Relaxed structures: NbRu3

The crystal structure of NbRu3 was changed from P63/mmc to Pmm2 or I4/mmm. The composition was held, and the atoms and the lattice relaxed within each structure's symmetry.

NbRu3 (P63/mmc), relaxed in optB88-vdW (VASP):
{"group": "P6_3/mmc", "cell": {"a": 5.588, "c": 4.387}, "sites": [["Nb", "2c", "1/3", "2/3", 0.25], ["Ru", "6h", 0.1654, 0.3309, 0.75]]}

NbRu3 (P63/mmc), relaxed in r2SCAN+SOC (our DFT code):
{"group": "P6_3/mmc", "cell": {"a": 5.549, "c": 4.357}, "sites": [["Nb", "2c", "1/3", "2/3", 0.25], ["Ru", "6h", 0.1658, 0.3316, 0.75]]}

NbRu3 (Pmm2), relaxed in optB88-vdW (VASP):
{"group": "Pmm2", "cell": {"a": 2.839, "b": 4.4, "c": 4.751}, "sites": [["Nb", "1a", 0, 0, 0.9987], ["Ru", "1b", 0, 0.5, 0.3581], ["Ru", "1c", 0.5, 0, 0.4936], ["Ru", "1d", 0.5, 0.5, 0.8457]]}

NbRu3 (Pmm2), relaxed in r2SCAN+SOC (our DFT code):
{"group": "Pmm2", "cell": {"a": 2.833, "b": 4.367, "c": 4.699}, "sites": [["Nb", "1a", 0, 0, 0.9957], ["Ru", "1b", 0, 0.5, 0.3585], ["Ru", "1c", 0.5, 0, 0.492], ["Ru", "1d", 0.5, 0.5, 0.8499]]}

NbRu3 (I4/mmm), relaxed in r2SCAN+SOC (our DFT code):
{"group": "I4/mmm", "cell": {"a": 3.859, "c": 7.818}, "sites": [["Nb", "2a", 0, 0, 0], ["Ru", "2b", 0, 0, 0.5], ["Ru", "4d", 0, 0.5, 0.25]]}
